Relaxed structures: La2PdPtGe2N2

A uniaxial stress strained La2PdPtGe2N2 along [110]. Positive strain is tensile. The atoms and the rest of the lattice relaxed, so that the only stress is the imposed one.

La2PdPtGe2N2 (P-4m2), -1.6% uniaxial strain along [110], relaxed in r2SCAN (VASP):
{"group": "C222", "cell": {"a": 5.575, "b": 5.697, "c": 8.821}, "sites": [["Ge", "4k", 0.25, 0.25, 0.8337], ["La", "4k", 0.25, 0.25, 0.3514], ["N", "4k", 0.25, 0.25, 0.6196], ["Pd", "2b", 0, 0.5, 0], ["Pt", "2a", 0, 0, 0]]}

La2PdPtGe2N2 (P-4m2), -1.6% uniaxial strain along [110], relaxed in PBEsol (VASP):
{"group": "C222", "cell": {"a": 5.498, "b": 5.606, "c": 8.844}, "sites": [["Ge", "4k", 0.25, 0.25, 0.8311], ["La", "4k", 0.25, 0.25, 0.3528], ["N", "4k", 0.25, 0.25, 0.6185], ["Pd", "2b", 0, 0.5, 0], ["Pt", "2a", 0, 0, 0]]}

La2PdPtGe2N2 (P-4m2), -0.8% uniaxial strain along [110], relaxed in r2SCAN (VASP):
{"group": "C222", "cell": {"a": 5.621, "b": 5.681, "c": 8.802}, "sites": [["Ge", "4k", 0.25, 0.25, 0.8339], ["La", "4k", 0.25, 0.25, 0.3511], ["N", "4k", 0.25, 0.25, 0.6195], ["Pd", "2b", 0, 0.5, 0], ["Pt", "2a", 0, 0, 0]]}

La2PdPtGe2N2 (P-4m2), -0.8% uniaxial strain along [110], relaxed in PBEsol (VASP):
{"group": "C222", "cell": {"a": 5.543, "b": 5.596, "c": 8.821}, "sites": [["Ge", "4k", 0.25, 0.25, 0.8314], ["La", "4k", 0.25, 0.25, 0.3524], ["N", "4k", 0.25, 0.25, 0.6184], ["Pd", "2b", 0, 0.5, 0], ["Pt", "2a", 0, 0, 0]]}

La2PdPtGe2N2 (P-4m2), +0.8% uniaxial strain along [110], relaxed in r2SCAN (VASP):
{"group": "C222", "cell": {"a": 5.651, "b": 5.711, "c": 8.762}, "sites": [["Ge", "4k", 0.25, 0.25, 0.1655], ["La", "4k", 0.25, 0.25, 0.6494], ["N", "4k", 0.25, 0.25, 0.3806], ["Pd", "2b", 0, 0.5, 0], ["Pt", "2a", 0, 0, 0]]}

La2PdPtGe2N2 (P-4m2), +0.8% uniaxial strain along [110], relaxed in PBEsol (VASP):
{"group": "C222", "cell": {"a": 5.579, "b": 5.632, "c": 8.774}, "sites": [["Ge", "4k", 0.25, 0.25, 0.1678], ["La", "4k", 0.25, 0.25, 0.6483], ["N", "4k", 0.25, 0.25, 0.3817], ["Pd", "2b", 0, 0.5, 0], ["Pt", "2a", 0, 0, 0]]}

La2PdPtGe2N2 (P-4m2), +1.6% uniaxial strain along [110], relaxed in r2SCAN (VASP):
{"group": "C222", "cell": {"a": 5.637, "b": 5.757, "c": 8.74}, "sites": [["Ge", "4k", 0.25, 0.25, 0.165], ["La", "4k", 0.25, 0.25, 0.6498], ["N", "4k", 0.25, 0.25, 0.3807], ["Pd", "2b", 0, 0.5, 0], ["Pt", "2a", 0, 0, 0]]}

La2PdPtGe2N2 (P-4m2), +1.6% uniaxial strain along [110], relaxed in PBEsol (VASP):
{"group": "C222", "cell": {"a": 5.57, "b": 5.677, "c": 8.75}, "sites": [["Ge", "4k", 0.25, 0.25, 0.1673], ["La", "4k", 0.25, 0.25, 0.6488], ["N", "4k", 0.25, 0.25, 0.3818], ["Pd", "2b", 0, 0.5, 0], ["Pt", "2a", 0, 0, 0]]}

La2PdPtGe2N2 (P-4m2), +1.6% uniaxial strain along [110], other dimensions held, relaxed in r2SCAN (VASP):
{"group": "C222", "cell": {"a": 5.666, "b": 5.757, "c": 8.782}, "sites": [["Ge", "4k", 0.25, 0.25, 0.1648], ["La", "4k", 0.25, 0.25, 0.6491], ["N", "4k", 0.25, 0.25, 0.3802], ["Pd", "2b", 0, 0.5, 0], ["Pt", "2a", 0, 0, 0]]}

La2PdPtGe2N2 (P-4m2), +1.6% uniaxial strain along [110], other dimensions held, relaxed in PBEsol (VASP):
{"group": "C222", "cell": {"a": 5.587, "b": 5.677, "c": 8.798}, "sites": [["Ge", "4k", 0.25, 0.25, 0.1672], ["La", "4k", 0.25, 0.25, 0.648], ["N", "4k", 0.25, 0.25, 0.3813], ["Pd", "2b", 0, 0.5, 0], ["Pt", "2a", 0, 0, 0]]}
